Relaxed structures: Ta2Mo3

In Ta2Mo3, every Mo atom was replaced by Nb or W. Each began in the structure of Ta2Mo3, and the atoms and the lattice relaxed within its symmetry.

Ta2Mo3 (I4/mmm), relaxed in PBEsol (our DFT code):
{"group": "I4/mmm", "cell": {"a": 3.176, "c": 15.973}, "sites": [["Mo", "2a", 0, 0, 0], ["Mo", "4e", 0, 0, 0.2032], ["Ta", "4e", 0, 0, 0.4006]]}

Ta2Mo3 (I4/mmm), relaxed in LDA (VASP):
{"group": "I4/mmm", "cell": {"a": 3.16, "c": 15.899}, "sites": [["Mo", "2a", 0, 0, 0], ["Mo", "4e", 0, 0, 0.2031], ["Ta", "4e", 0, 0, 0.4006]]}

Ta2Mo3 (I4/mmm), relaxed in mBEEF (VASP):
{"group": "I4/mmm", "cell": {"a": 3.169, "c": 15.94}, "sites": [["Mo", "2a", 0, 0, 0], ["Mo", "4e", 0, 0, 0.2033], ["Ta", "4e", 0, 0, 0.4009]]}

Ta2Mo3 (I4/mmm), relaxed in r2SCAN+SOC (our DFT code):
{"group": "I4/mmm", "cell": {"a": 3.197, "c": 16.064}, "sites": [["Mo", "2a", 0, 0, 0], ["Mo", "4e", 0, 0, 0.2034], ["Ta", "4e", 0, 0, 0.4007]]}

Ta2Mo3 (I4/mmm), relaxed in HSE06 (our DFT code):
{"group": "I4/mmm", "cell": {"a": 3.189, "c": 16.034}, "sites": [["Mo", "2a", 0, 0, 0], ["Mo", "4e", 0, 0, 0.2041], ["Ta", "4e", 0, 0, 0.401]]}

Ta2Mo3 (I4/mmm), relaxed in HSEsol (our DFT code):
{"group": "I4/mmm", "cell": {"a": 3.169, "c": 15.925}, "sites": [["Mo", "2a", 0, 0, 0], ["Mo", "4e", 0, 0, 0.2039], ["Ta", "4e", 0, 0, 0.401]]}

Ta2Nb3 (I4/mmm), relaxed in PBEsol (our DFT code):
{"group": "I4/mmm", "cell": {"a": 3.276, "c": 16.391}, "sites": [["Nb", "2a", 0, 0, 0], ["Nb", "4e", 0, 0, 0.2006], ["Ta", "4e", 0, 0, 0.4]]}

Ta2Nb3 (I4/mmm), relaxed in LDA (VASP):
{"group": "I4/mmm", "cell": {"a": 3.25, "c": 16.3}, "sites": [["Nb", "2a", 0, 0, 0], ["Nb", "4e", 0, 0, 0.2005], ["Ta", "4e", 0, 0, 0.4]]}

Ta2Nb3 (I4/mmm), relaxed in mBEEF (VASP):
{"group": "I4/mmm", "cell": {"a": 3.265, "c": 16.35}, "sites": [["Nb", "2a", 0, 0, 0], ["Nb", "4e", 0, 0, 0.2002], ["Ta", "4e", 0, 0, 0.4002]]}

Ta2Nb3 (I4/mmm), relaxed in r2SCAN+SOC (our DFT code):
{"group": "I4/mmm", "cell": {"a": 3.307, "c": 16.485}, "sites": [["Nb", "2a", 0, 0, 0], ["Nb", "4e", 0, 0, 0.2008], ["Ta", "4e", 0, 0, 0.4001]]}

Ta2Nb3 (I4/mmm), relaxed in HSE06 (our DFT code):
{"group": "I4/mmm", "cell": {"a": 3.298, "c": 16.47}, "sites": [["Nb", "2a", 0, 0, 0], ["Nb", "4e", 0, 0, 0.2011], ["Ta", "4e", 0, 0, 0.4001]]}

Ta2Nb3 (I4/mmm), relaxed in HSEsol (our DFT code):
{"group": "I4/mmm", "cell": {"a": 3.272, "c": 16.365}, "sites": [["Nb", "2a", 0, 0, 0], ["Nb", "4e", 0, 0, 0.201], ["Ta", "4e", 0, 0, 0.4001]]}

Ta2W3 (I4/mmm), relaxed in r2SCAN (our DFT code):
{"group": "I4/mmm", "cell": {"a": 3.209, "c": 16.124}, "sites": [["Ta", "4e", 0, 0, 0.4004], ["W", "2a", 0, 0, 0], ["W", "4e", 0, 0, 0.203]]}

Ta2W3 (I4/mmm), relaxed in PBEsol (our DFT code):
{"group": "I4/mmm", "cell": {"a": 3.193, "c": 16.022}, "sites": [["Ta", "4e", 0, 0, 0.4003], ["W", "2a", 0, 0, 0], ["W", "4e", 0, 0, 0.2027]]}

Ta2W3 (I4/mmm), relaxed in mBEEF (VASP):
{"group": "I4/mmm", "cell": {"a": 3.173, "c": 15.926}, "sites": [["Ta", "4e", 0, 0, 0.4004], ["W", "2a", 0, 0, 0], ["W", "4e", 0, 0, 0.2027]]}

Ta2W3 (I4/mmm), relaxed in r2SCAN+SOC (our DFT code):
{"group": "I4/mmm", "cell": {"a": 3.209, "c": 16.131}, "sites": [["Ta", "4e", 0, 0, 0.4004], ["W", "2a", 0, 0, 0], ["W", "4e", 0, 0, 0.203]]}

Ta2W3 (I4/mmm), relaxed in HSE06 (our DFT code):
{"group": "I4/mmm", "cell": {"a": 3.206, "c": 16.116}, "sites": [["Ta", "4e", 0, 0, 0.4005], ["W", "2a", 0, 0, 0], ["W", "4e", 0, 0, 0.2034]]}

Ta2W3 (I4/mmm), relaxed in HSEsol (our DFT code):
{"group": "I4/mmm", "cell": {"a": 3.187, "c": 16.009}, "sites": [["Ta", "4e", 0, 0, 0.4005], ["W", "2a", 0, 0, 0], ["W", "4e", 0, 0, 0.2032]]}

Ta2Nb3 (I4/mmm), held on the lattice of Ta2Mo3, relaxed in r2SCAN (our DFT code):
{"group": "I4/mmm", "cell": {"a": 3.197, "c": 16.074}, "sites": [["Nb", "2a", 0, 0, 0], ["Nb", "4e", 0, 0, 0.2008], ["Ta", "4e", 0, 0, 0.4]]}

Ta2Nb3 (I4/mmm), held on the lattice of Ta2Mo3, relaxed in PBEsol (our DFT code):
{"group": "I4/mmm", "cell": {"a": 3.176, "c": 15.972}, "sites": [["Nb", "2a", 0, 0, 0], ["Nb", "4e", 0, 0, 0.2008], ["Ta", "4e", 0, 0, 0.4]]}

Ta2Nb3 (I4/mmm), held on the lattice of Ta2Mo3, relaxed in mBEEF (VASP):
{"group": "I4/mmm", "cell": {"a": 3.169, "c": 15.939}, "sites": [["Nb", "2a", 0, 0, 0], ["Nb", "4e", 0, 0, 0.2004], ["Ta", "4e", 0, 0, 0.4002]]}

Ta2Nb3 (I4/mmm), held on the lattice of Ta2Mo3, relaxed in r2SCAN+SOC (our DFT code):
{"group": "I4/mmm", "cell": {"a": 3.197, "c": 16.064}, "sites": [["Nb", "2a", 0, 0, 0], ["Nb", "4e", 0, 0, 0.2009], ["Ta", "4e", 0, 0, 0.4]]}

Ta2Nb3 (I4/mmm), held on the lattice of Ta2Mo3, relaxed in HSE06 (our DFT code):
{"group": "I4/mmm", "cell": {"a": 3.189, "c": 16.034}, "sites": [["Nb", "2a", 0, 0, 0], ["Nb", "4e", 0, 0, 0.2012], ["Ta", "4e", 0, 0, 0.4001]]}

Ta2Nb3 (I4/mmm), held on the lattice of Ta2Mo3, relaxed in HSEsol (our DFT code):
{"group": "I4/mmm", "cell": {"a": 3.169, "c": 15.925}, "sites": [["Nb", "2a", 0, 0, 0], ["Nb", "4e", 0, 0, 0.2011], ["Ta", "4e", 0, 0, 0.4001]]}
